Crystal record: Zn3InSe3S (P4/mmm)

This crystal was derived from InTe (Fm-3m) by replacing Te by Se, then replacing 25% of the Se by S in an ordered pattern, then replacing 75% of the In by Zn in an ordered pattern.

Method
The DFT code relaxed the cell in r2SCAN, with the DFT code's soft PAW datasets, plane waves to 500 eV, Gaussian smearing of 0.1 eV. A copy was also relaxed with PBEsol and the machine-learned potential PET-OMat-S.

Computing times, on virtual CPUs of a shared Intel Xeon (Granite Rapids) server
Method | k-points | One run
r2SCAN | 7×7×7 | 98 s on 1 CPU
PBEsol | 7×7×7 | 76 s on 1 CPU
PET-OMat-S | n/a | under 1 s on 1 CPU
One run is the wall time to compute the 8-atom cell from scratch, at fixed geometry with those k-points, plus any analysis of its bands, orbitals and charges, which differs between methods.

A machine-learned potential finds that this structure, once disturbed, distorts and gains at least 148 meV per atom. The formation energy's elemental references include the S8 molecule. The density of states is a broadened average over interpolated bands, and can be 20% or more from the value at the Fermi level itself.

Structure
data_Zn3InSe3S
_symmetry_space_group_name_H-M 'P4/mmm'
_symmetry_Int_Tables_number 123
_cell_length_a 5.428
_cell_length_b 5.428
_cell_length_c 5.334
_cell_angle_alpha 90
_cell_angle_beta 90
_cell_angle_gamma 90
loop_
_atom_site_label
_atom_site_fract_x
_atom_site_fract_y
_atom_site_fract_z
Zn1 0 0 0
Zn2 0 0.5 0.5
In1 0.5 0.5 0
S1 0.5 0.5 0.5
Se1 0 0.5 0
Se2 0 0 0.5

Properties
Formation energy (eV/atom): r2SCAN gives −0.556, PBEsol gives −0.441, PET-OMat-S gives −0.412
Volume per atom (Å³): r2SCAN gives 19.65, PBEsol gives 19.17, PET-OMat-S gives 20.30
Bulk modulus (GPa): PBEsol gives 80, PET-OMat-S gives 62
Density of states within 0.4 eV of E_F (states/eV per atom): r2SCAN gives 0.12, PBEsol gives 0.12

It has no band gap in r2SCAN.

Stability
At 0 K, r2SCAN finds it unstable, with imaginary vibration at the zone centre (down to 78i cm⁻¹).